Relaxed structures: WSe2

In WSe2, one W atom in 8 was replaced by Mg, Ru or Te. All runs used one cell of 24 atoms, in which the atoms and the lattice relaxed.

WSe2 (P63/mmc), relaxed in HSE06+D3(BJ) (VASP):
{"group": "P6_3/mmc", "cell": {"a": 3.234, "c": 12.496}, "sites": [["Se", "4f", "1/3", "2/3", 0.6167], ["W", "2c", "1/3", "2/3", 0.25]]}

Mg substituting for W in WSe2 (P63/mmc), 1 in 8, spin-polarized, relaxed in r2SCAN+D3(BJ) (VASP):
{"group": "P-6m2", "cell": {"a": 6.693, "c": 12.965}, "sites": [["Mg", "1a", 0, 0, 0], ["Se", "2g", 0, 0, 0.373], ["Se", "2i", "2/3", "1/3", 0.122], ["Se", "6n", 0.1704, 0.3408, 0.131], ["Se", "6n", 0.5, 0, 0.3728], ["W", "1f", "2/3", "1/3", 0.5], ["W", "3j", 0.0162, 0.5081, 0], ["W", "3k", 0.1668, 0.3336, 0.5]]}

Mg substituting for W in WSe2 (P63/mmc), 1 in 8, spin-polarized, relaxed in rev-vdW-DF2 (VASP) (doubtful):
{"group": "P-6m2", "cell": {"a": 6.691, "c": 12.977}, "sites": [["Mg", "1a", 0, 0, 0], ["Se", "2g", 0, 0, 0.3712], ["Se", "2i", "2/3", "1/3", 0.1279], ["Se", "6n", 0, 0.5, 0.3712], ["Se", "6n", 0.1709, 0.3419, 0.1308], ["W", "1f", "2/3", "1/3", 0.5], ["W", "3j", 0.0019, 0.5009, 0], ["W", "3k", 0.1666, 0.3333, 0.5]]}

Ru substituting for W in WSe2 (P63/mmc), 1 in 8, spin-polarized, relaxed in r2SCAN+D3(BJ) (VASP):
{"group": "P-6m2", "cell": {"a": 6.631, "c": 12.978}, "sites": [["Ru", "1a", 0, 0, 0], ["Se", "2g", 0, 0, 0.3722], ["Se", "2i", "2/3", "1/3", 0.1279], ["Se", "6n", 0.0002, 0.5001, 0.372], ["Se", "6n", 0.1654, 0.3309, 0.1261], ["W", "1f", "2/3", "1/3", 0.5], ["W", "3j", 0.5007, 0.0013, 0], ["W", "3k", 0.1667, 0.3333, 0.5]]}

Ru substituting for W in WSe2 (P63/mmc), 1 in 8, spin-polarized, relaxed in rev-vdW-DF2 (VASP) (doubtful):
{"group": "P-6m2", "cell": {"a": 6.608, "c": 13.019}, "sites": [["Ru", "1a", 0, 0, 0], ["Se", "2g", 0, 0, 0.3706], ["Se", "2i", "2/3", "1/3", 0.1296], ["Se", "6n", 0.0003, 0.5001, 0.3703], ["Se", "6n", 0.166, 0.3319, 0.1289], ["W", "1f", "2/3", "1/3", 0.5], ["W", "3j", 0.501, 0.002, 0], ["W", "3k", 0.1667, 0.3334, 0.5]]}

Te substituting for W in WSe2 (P63/mmc), 1 in 8, relaxed in r2SCAN+D3(BJ) (VASP):
24
Lattice="6.7492 -0.0174 0 -3.3896 5.8708 0 0 0 12.9429" pbc="T T T"
Se 1.789 0.855 1.487
Se -0.07 4.048 1.501
Se 4.986 0.932 1.598
Se 3.331 3.892 1.631
W 3.337 1.897 3.233
Te 0.258 2.091 3.233
W -1.696 4.897 3.233
W 1.6 4.892 3.233
Se 3.331 3.892 4.836
Se 4.986 0.932 4.869
Se 1.789 0.855 4.98
Se -0.07 4.048 4.966
Se -0.025 1.948 8.068
Se 3.351 1.94 8.066
Se -1.72 4.883 8.071
Se 1.655 4.876 8.066
W 1.665 0.968 9.705
W 5.037 0.957 9.705
W -0.029 3.901 9.705
W 3.34 3.891 9.705
Se -0.025 1.948 11.342
Se 3.351 1.94 11.344
Se -1.72 4.883 11.339
Se 1.655 4.876 11.344

Te substituting for W in WSe2 (P63/mmc), 1 in 8, relaxed in rev-vdW-DF2 (VASP):
24
Lattice="6.7504 -0.0084 0 -3.3824 5.8585 0 0 0 12.986" pbc="T T T"
Se 1.807 0.844 1.463
Se -0.061 4.08 1.463
Se 5.01 0.945 1.57
Se 3.324 3.877 1.618
W 3.361 1.874 3.244
Te 0.274 2.117 3.244
W -1.723 4.869 3.244
W 1.607 4.911 3.244
Se 5.01 0.945 4.918
Se 3.324 3.877 4.87
Se 1.807 0.844 5.025
Se -0.061 4.08 5.025
Se -0.027 1.942 8.077
Se 3.349 1.937 8.076
Se -1.722 4.869 8.082
Se 1.657 4.868 8.076
W 1.662 0.965 9.737
W 5.036 0.959 9.737
W -0.029 3.894 9.737
W 3.34 3.886 9.737
Se -0.027 1.942 11.397
Se 3.349 1.937 11.399
Se -1.722 4.869 11.393
Se 1.657 4.868 11.399

Te substituting for W in WSe2 (P63/mmc), 1 in 8, relaxed in HSE06+D3(BJ) (VASP):
24
Lattice="6.6112 -0.007 0 -3.3116 5.7358 0 0 0 12.4042" pbc="T T T"
Se 1.743 0.876 1.393
Se 4.879 0.909 1.423
Se -0.029 3.951 1.39
Se 3.275 3.807 1.493
W 3.294 1.871 3.099
Te 0.069 1.963 3.099
W -1.664 4.78 3.099
W 1.608 4.792 3.099
Se 3.275 3.807 4.705
Se 1.743 0.876 4.805
Se 4.879 0.909 4.774
Se -0.029 3.951 4.808
Se -0.013 1.909 7.663
Se 3.292 1.905 7.66
Se -1.672 4.775 7.663
Se 1.636 4.773 7.661
W 4.944 0.947 9.301
W 1.641 0.95 9.301
W -0.016 3.82 9.301
W 3.287 3.814 9.301
Se -0.013 1.909 10.939
Se 3.292 1.905 10.942
Se -1.672 4.775 10.939
Se 1.636 4.773 10.942
